Relaxed structures: Nb3WMo2

The outermost plane of Mo on both faces of a (010) film of Nb3WMo2 was replaced by Cu, Ta or Re. The film has 30 atoms in its cell. They relaxed, at the in-plane lattice that an earlier step gave it.

A (010) film of Nb3WMo2, about 8 Å thick ({100} on the underlying tetragonal axes), relaxed in PBEsol:
30
Lattice="10.1473 0.0001 0 -2.0097 6.066 0 0 0 19.3784" pbc="T T F"
Nb 8.235 0.908 6.492
Nb 7.006 4.18 6.511
Nb 5.335 0.101 6.574
Mo -0.285 4.985 6.637
Mo 1.035 1.991 6.722
W 4.186 3.058 6.799
Nb 3.024 0.981 8.026
Nb 1.997 4.033 8.02
W 0.016 0.008 8.119
Mo 6.1 2.028 8.065
Nb -0.998 3.031 8.058
Mo 5.095 5.062 8.102
Nb 5.071 0.001 9.689
Nb 8.082 1.007 9.689
Mo 1.058 2.025 9.689
W 4.056 3.006 9.689
Nb 7.067 4.029 9.689
Mo -0.029 5.026 9.689
W 0.016 0.008 11.259
Mo 6.1 2.028 11.313
Nb -0.998 3.031 11.32
Mo 5.095 5.062 11.276
Nb 3.024 0.981 11.353
Nb 1.997 4.033 11.358
W 4.186 3.058 12.579
Mo 1.035 1.991 12.657
Mo -0.285 4.985 12.741
Nb 5.335 0.101 12.804
Nb 8.235 0.908 12.886
Nb 7.006 4.18 12.867

A (010) film of Nb3WMo2, about 8 Å thick ({100} on the underlying tetragonal axes), relaxed in r2SCAN:
30
Lattice="10.1473 0.0001 0 -2.0097 6.066 0 0 0 19.3784" pbc="T T F"
Nb 8.263 0.905 6.424
Nb 6.999 4.17 6.439
Nb 5.382 0.091 6.525
Mo -0.374 5.018 6.566
Mo 1.064 1.963 6.676
W 4.187 3.072 6.761
Nb 3.023 0.977 8.008
Mo 6.097 2.029 8.043
Nb -0.99 3.037 8.037
Nb 2 4.028 7.994
W 0.009 0.016 8.113
Mo 5.099 5.057 8.09
Nb 5.071 0.001 9.689
Nb 8.067 1.012 9.689
Mo 1.055 2.024 9.689
W 4.054 3.011 9.689
Nb 7.068 4.025 9.689
Mo -0.038 5.027 9.689
W 0.009 0.016 11.266
Mo 6.097 2.029 11.336
Nb -0.99 3.037 11.342
Mo 5.099 5.057 11.289
Nb 3.023 0.977 11.371
Nb 2 4.028 11.385
W 4.187 3.072 12.618
Mo 1.064 1.963 12.703
Mo -0.374 5.018 12.812
Nb 5.382 0.091 12.853
Nb 6.999 4.17 12.939
Nb 8.263 0.905 12.955

A (010) film of Nb3WMo2, about 8 Å thick ({100} on the underlying tetragonal axes), with Cu for the outermost Mo, relaxed in PBEsol:
30
Lattice="10.1473 0.0001 0 -2.0097 6.066 0 0 0 19.3941" pbc="T T F"
Nb 5.105 0.028 6.621
Nb 8.224 1.008 6.618
Nb 7.142 4.104 6.649
Cu 1.053 1.926 6.716
Cu -0.1 5.126 6.706
W 4.045 3.001 6.828
Nb 3.051 0.986 8.099
Mo 6.095 2.023 8.076
Nb -0.978 3.03 8.062
Nb 2.025 4.052 8.06
Mo 5.086 5.058 8.067
W 8.092 6.065 8.111
Nb 5.148 0.019 9.697
Nb 8.067 0.988 9.697
Mo 1.039 2.009 9.697
W 4.116 3.048 9.697
Nb 7.044 4.028 9.697
Mo -0.024 5.051 9.697
Nb 3.051 0.986 11.295
Mo 6.095 2.023 11.318
Nb -0.978 3.03 11.332
Nb 2.025 4.052 11.334
Mo 5.086 5.058 11.327
W 8.092 6.065 11.283
W 4.045 3.001 12.566
Cu 1.053 1.926 12.678
Nb 7.142 4.104 12.745
Cu -0.1 5.126 12.688
Nb 5.105 0.028 12.773
Nb 8.224 1.008 12.777

A (010) film of Nb3WMo2, about 8 Å thick ({100} on the underlying tetragonal axes), with Cu for the outermost Mo, relaxed in r2SCAN:
30
Lattice="10.1473 0.0001 0 -2.0097 6.066 0 0 0 19.3941" pbc="T T F"
Nb 5.115 0.029 6.569
Nb 8.231 1.006 6.57
Nb 7.129 4.115 6.605
Cu -0.095 5.129 6.649
Cu 1.05 1.926 6.659
W 4.044 2.993 6.785
Nb -0.974 3.038 8.033
Nb 2.025 4.045 8.033
Mo 5.085 5.055 8.048
Nb 3.045 0.989 8.071
Mo 6.09 2.024 8.055
W 8.098 6.065 8.086
Nb 5.149 0.018 9.697
Nb 8.067 0.988 9.697
Mo 1.034 2.007 9.697
W 4.117 3.044 9.697
Nb 7.044 4.028 9.697
Mo -0.027 5.048 9.697
Nb 3.045 0.989 11.323
Mo 6.09 2.024 11.339
Mo 5.085 5.055 11.347
W 8.098 6.065 11.308
Nb -0.974 3.038 11.362
Nb 2.025 4.045 11.362
W 4.044 2.993 12.609
Cu 1.05 1.926 12.735
Cu -0.095 5.129 12.745
Nb 5.115 0.029 12.825
Nb 8.231 1.006 12.824
Nb 7.129 4.115 12.789

A (010) film of Nb3WMo2, about 8 Å thick ({100} on the underlying tetragonal axes), with Ta for the outermost Mo, relaxed in PBEsol:
30
Lattice="10.1473 0.0001 0 -2.0097 6.066 0 0 0 19.3941" pbc="T T F"
Nb 8.318 0.975 6.486
Nb 6.98 4.203 6.547
Nb 5.289 0.102 6.606
Ta 1.007 1.905 6.596
Ta -0.198 5.019 6.555
W 4.104 3.043 6.859
Nb 2.01 4.05 8.048
Nb 3.048 0.966 8.064
Mo 6.095 2.032 8.061
Nb 9.124 3.013 8.058
Mo 5.087 5.074 8.099
W 8.141 6.048 8.135
Nb 5.111 0.026 9.697
Nb 8.103 1.015 9.697
Mo 1.035 1.999 9.697
W 4.048 3.024 9.697
Nb 7.049 4.019 9.697
Mo 0.007 5.015 9.697
Nb 3.048 0.966 11.33
Mo 6.095 2.032 11.334
Nb 9.124 3.013 11.337
Nb 2.01 4.05 11.346
Mo 5.087 5.074 11.295
W 8.141 6.048 11.259
W 4.104 3.043 12.535
Nb 5.289 0.102 12.788
Ta 1.007 1.905 12.798
Nb 6.98 4.203 12.848
Ta -0.198 5.019 12.839
Nb 8.318 0.975 12.908

A (010) film of Nb3WMo2, about 8 Å thick ({100} on the underlying tetragonal axes), with Ta for the outermost Mo, relaxed in r2SCAN:
30
Lattice="10.1473 0.0001 0 -2.0097 6.066 0 0 0 19.3941" pbc="T T F"
Nb 8.363 0.968 6.42
Ta 1.02 1.882 6.527
Nb 6.977 4.23 6.499
Ta -0.227 5.036 6.49
Nb 5.307 0.108 6.561
W 4.085 3.032 6.832
Mo 6.084 2.035 8.04
Nb 9.127 3.011 8.029
Nb 2.005 4.048 8.034
Nb 3.046 0.958 8.052
Mo 5.085 5.073 8.078
W -2.004 6.05 8.125
Nb 5.119 0.03 9.697
Nb 8.097 1.019 9.697
Mo 1.025 1.997 9.697
W 4.042 3.021 9.697
Nb 7.048 4.016 9.697
Mo 0.003 5.012 9.697
Nb 3.046 0.958 11.343
Mo 5.085 5.073 11.316
W -2.004 6.05 11.269
Mo 6.084 2.035 11.355
Nb 9.127 3.011 11.365
Nb 2.005 4.048 11.36
W 4.085 3.032 12.562
Nb 5.307 0.108 12.833
Ta 1.02 1.882 12.867
Nb 6.977 4.23 12.895
Ta -0.227 5.036 12.904
Nb 8.363 0.968 12.974

A (010) film of Nb3WMo2, about 8 Å thick ({100} on the underlying tetragonal axes), with Re for the outermost Mo, relaxed in PBEsol:
30
Lattice="10.1473 0.0001 0 -2.0097 6.066 0 0 0 19.3941" pbc="T T F"
Nb 8.355 0.943 6.502
Nb 5.261 0.103 6.582
Nb 6.938 4.185 6.561
Re -0.107 5.027 6.73
Re 0.927 1.965 6.751
W 4.197 3.036 6.798
Nb 3.003 0.979 8.042
Nb 1.99 4.024 8.031
Mo 6.09 2.022 8.069
Nb -0.999 3.041 8.071
Mo 5.076 5.072 8.096
W -1.974 6.051 8.124
Nb 5.07 0.001 9.697
Nb 8.079 1 9.697
Mo 1.007 2.01 9.697
W 4.071 3.009 9.697
Nb 7.031 4.023 9.697
Mo 0 5.021 9.697
Mo 6.09 2.022 11.325
Nb -0.999 3.041 11.323
Mo 5.076 5.072 11.298
W -1.974 6.051 11.27
Nb 3.003 0.979 11.352
Nb 1.99 4.024 11.363
Re 0.927 1.965 12.644
W 4.197 3.036 12.597
Re -0.107 5.027 12.664
Nb 5.261 0.103 12.812
Nb 6.938 4.185 12.833
Nb 8.355 0.943 12.893

A (010) film of Nb3WMo2, about 8 Å thick ({100} on the underlying tetragonal axes), with Re for the outermost Mo, relaxed in r2SCAN:
30
Lattice="10.1473 0.0001 0 -2.0097 6.066 0 0 0 19.3941" pbc="T T F"
Nb 8.353 0.949 6.419
Nb 5.328 0.13 6.525
Nb 6.904 4.226 6.502
Re 0.91 1.975 6.713
Re -0.116 4.997 6.69
W 4.223 3.017 6.752
Nb 2.998 0.971 8.012
Nb 1.984 4.022 8.006
Mo 6.09 2.026 8.059
Nb -1.002 3.038 8.056
Mo 5.073 5.062 8.09
W -1.971 6.054 8.098
Nb 8.076 0.989 9.697
Mo 0.999 2.003 9.697
W 4.058 2.99 9.697
Nb 7.038 4.032 9.697
Mo -0.009 5.014 9.697
Nb 3.053 6.06 9.697
Mo 6.09 2.026 11.335
Nb -1.002 3.038 11.339
Mo 5.073 5.062 11.304
W -1.971 6.054 11.296
Nb 2.998 0.971 11.383
Nb 1.984 4.022 11.388
W 4.223 3.017 12.642
Re 0.91 1.975 12.681
Re -0.116 4.997 12.705
Nb 5.328 0.13 12.869
Nb 6.904 4.226 12.893
Nb 8.353 0.949 12.975
